Relaxed structures: CsRbF2

Films of CsRbF2 with (11-20) faces were cut to different thicknesses. Each has the bulk's composition, and bare surfaces. Indices refer to the conventional cell of the ordered crystal (R-3m). On the cubic axes of the simpler crystal in which Rb and Cs aren't told apart, (11-20) is of the type {110}. The in-plane lattice was held at the bulk's, and all atoms relaxed.

CsRbF2 (R-3m), relaxed in PBE (VASP):
{"group": "R-3m", "cell": {"a": 4.189, "c": 20.585}, "sites": [["Cs", "3b", 0, 0, 0.5], ["F", "6c", 0, 0, 0.2549], ["Rb", "3a", 0, 0, 0]]}

CsRbF2 (R-3m), relaxed in WC (SIESTA):
{"group": "R-3m", "cell": {"a": 4.092, "c": 20.103}, "sites": [["Cs", "3b", 0, 0, 0.5], ["F", "6c", 0, 0, 0.2544], ["Rb", "3a", 0, 0, 0]]}

The (11-20) surface of CsRbF2 (R-3m), 4.2 Å film, relaxed in PBE (VASP):
8
Lattice="7.2754 -0.0003 0 -2.4117 6.8432 0 0 0 15.0945" pbc="T T F"
Cs 3.638 0 6.428
Rb -1.206 3.422 6.694
F 1.148 1.793 6.84
F 3.715 5.05 6.84
F 4.921 1.629 8.255
F -0.057 5.214 8.255
Rb 0 0 8.401
Cs 2.432 3.421 8.667

The (11-20) surface of CsRbF2 (R-3m), 4.2 Å film, relaxed in WC (SIESTA):
8
Lattice="7.1053 -0.0009 0 -2.3559 6.6848 0 0 0 15.0945" pbc="T T F"
Cs 3.553 0 6.452
Rb -1.178 3.342 6.689
F 1.134 1.737 6.86
F 3.616 4.947 6.86
F 4.794 1.605 8.234
F -0.044 5.079 8.234
Rb 0 0 8.405
Cs 2.375 3.342 8.642

The (11-20) surface of CsRbF2 (R-3m), 6.3 Å film, relaxed in PBE (VASP):
12
Lattice="7.2754 -0.0003 0 -2.4117 6.8432 0 0 0 17.189" pbc="T T F"
Cs 3.638 0 6.478
F 1.076 1.734 6.647
F 3.788 5.109 6.647
Rb -1.206 3.422 6.681
Rb 0 0 8.594
F 4.906 1.673 8.594
Cs 2.432 3.421 8.594
F -0.042 5.17 8.594
F 1.076 1.734 10.542
Rb -1.206 3.422 10.508
F 3.788 5.109 10.542
Cs 3.638 0 10.711

The (11-20) surface of CsRbF2 (R-3m), 6.3 Å film, relaxed in WC (SIESTA):
12
Lattice="7.1053 -0.0009 0 -2.3559 6.6848 0 0 0 17.189" pbc="T T F"
Cs 3.553 0 6.55
F 1.073 1.682 6.699
Rb -1.178 3.342 6.725
F 3.676 5.001 6.699
Rb 0 0 8.594
F 4.79 1.638 8.594
Cs 2.375 3.342 8.594
F -0.04 5.045 8.594
F 1.073 1.682 10.49
Rb -1.178 3.342 10.464
F 3.676 5.001 10.49
Cs 3.553 0 10.639

The (11-20) surface of CsRbF2 (R-3m), 8.4 Å film, relaxed in PBE (VASP):
16
Lattice="7.2754 -0.0003 0 -2.4117 6.8432 0 0 0 19.2835" pbc="T T F"
Cs 3.638 0 6.417
Rb -1.206 3.422 6.646
F 1.117 1.724 6.721
F 3.746 5.119 6.721
F 4.93 1.68 8.378
F -0.067 5.163 8.378
Rb 0 0 8.517
Cs 2.432 3.421 8.588
Cs 3.638 0 10.695
Rb -1.206 3.422 10.767
F 1.139 1.741 10.906
F 3.724 5.102 10.906
Rb 0 0 12.638
F 4.952 1.697 12.563
F -0.089 5.146 12.563
Cs 2.432 3.421 12.867

The (11-20) surface of CsRbF2 (R-3m), 8.4 Å film, relaxed in WC (SIESTA):
16
Lattice="7.1053 -0.0009 0 -2.3559 6.6848 0 0 0 19.2835" pbc="T T F"
Cs 3.553 0 6.519
Rb -1.178 3.342 6.704
F 1.11 1.675 6.805
F 3.64 5.008 6.805
F 4.811 1.654 8.415
F -0.062 5.03 8.415
Rb 0 0 8.57
Cs 2.375 3.342 8.628
Cs 3.553 0 10.655
Rb -1.178 3.342 10.713
F 1.116 1.688 10.868
F 3.633 4.996 10.868
F 4.818 1.666 12.478
F -0.068 5.018 12.478
Rb 0 0 12.58
Cs 2.375 3.342 12.765
